Relaxed structures: SrMg2Ag4

A uniaxial stress strained SrMg2Ag4 along [110]. Positive strain is tensile. Indices refer to the conventional cell of the ordered crystal (I4/mmm). The atoms and the rest of the lattice relaxed, so that the only stress is the imposed one.

SrMg2Ag4 (I4/mmm), +1% uniaxial strain along [110], relaxed in r2SCAN (VASP):
{"group": "Fmmm", "cell": {"a": 5.681, "b": 10.181, "c": 10.334}, "sites": [["Ag", "8h", 0, 0.1921, 0.5], ["Ag", "8i", 0, 0, 0.3059], ["Mg", "8f", 0.25, 0.25, 0.25], ["Sr", "4a", 0, 0, 0]]}

SrMg2Ag4 (I4/mmm), +1% uniaxial strain along [110], relaxed in PBEsol (VASP):
{"group": "Fmmm", "cell": {"a": 5.621, "b": 10.087, "c": 10.237}, "sites": [["Ag", "8h", 0, 0.1921, 0.5], ["Ag", "8i", 0, 0, 0.306], ["Mg", "8f", 0.25, 0.25, 0.25], ["Sr", "4a", 0, 0, 0]]}

SrMg2Ag4 (I4/mmm), +2% uniaxial strain along [110], relaxed in r2SCAN (VASP):
{"group": "Fmmm", "cell": {"a": 5.675, "b": 10.133, "c": 10.436}, "sites": [["Ag", "8h", 0, 0.1909, 0.5], ["Ag", "8i", 0, 0, 0.3052], ["Mg", "8f", 0.25, 0.25, 0.25], ["Sr", "4a", 0, 0, 0]]}

SrMg2Ag4 (I4/mmm), +2% uniaxial strain along [110], relaxed in PBEsol (VASP):
{"group": "Fmmm", "cell": {"a": 5.615, "b": 10.04, "c": 10.338}, "sites": [["Ag", "8h", 0, 0.1909, 0.5], ["Ag", "8i", 0, 0, 0.3054], ["Mg", "8f", 0.25, 0.25, 0.25], ["Sr", "4a", 0, 0, 0]]}

SrMg2Ag4 (I4/mmm), +3% uniaxial strain along [110], relaxed in r2SCAN (VASP):
{"group": "Fmmm", "cell": {"a": 5.671, "b": 10.085, "c": 10.538}, "sites": [["Ag", "8h", 0, 0.1897, 0.5], ["Ag", "8i", 0, 0, 0.3045], ["Mg", "8f", 0.25, 0.25, 0.25], ["Sr", "4a", 0, 0, 0]]}

SrMg2Ag4 (I4/mmm), +3% uniaxial strain along [110], relaxed in PBEsol (VASP):
{"group": "Fmmm", "cell": {"a": 5.61, "b": 9.994, "c": 10.44}, "sites": [["Ag", "8h", 0, 0.1897, 0.5], ["Ag", "8i", 0, 0, 0.3048], ["Mg", "8f", 0.25, 0.25, 0.25], ["Sr", "4a", 0, 0, 0]]}

SrMg2Ag4 (I4/mmm), +3% uniaxial strain along [110], other dimensions held, relaxed in r2SCAN (VASP):
{"group": "Fmmm", "cell": {"a": 5.687, "b": 10.231, "c": 10.538}, "sites": [["Ag", "8h", 0, 0.1904, 0.5], ["Ag", "8i", 0, 0, 0.3058], ["Mg", "8f", 0.25, 0.25, 0.25], ["Sr", "4a", 0, 0, 0]]}

SrMg2Ag4 (I4/mmm), +3% uniaxial strain along [110], other dimensions held, relaxed in PBEsol (VASP):
{"group": "Fmmm", "cell": {"a": 5.628, "b": 10.135, "c": 10.44}, "sites": [["Ag", "8h", 0, 0.1903, 0.5], ["Ag", "8i", 0, 0, 0.3059], ["Mg", "8f", 0.25, 0.25, 0.25], ["Sr", "4a", 0, 0, 0]]}
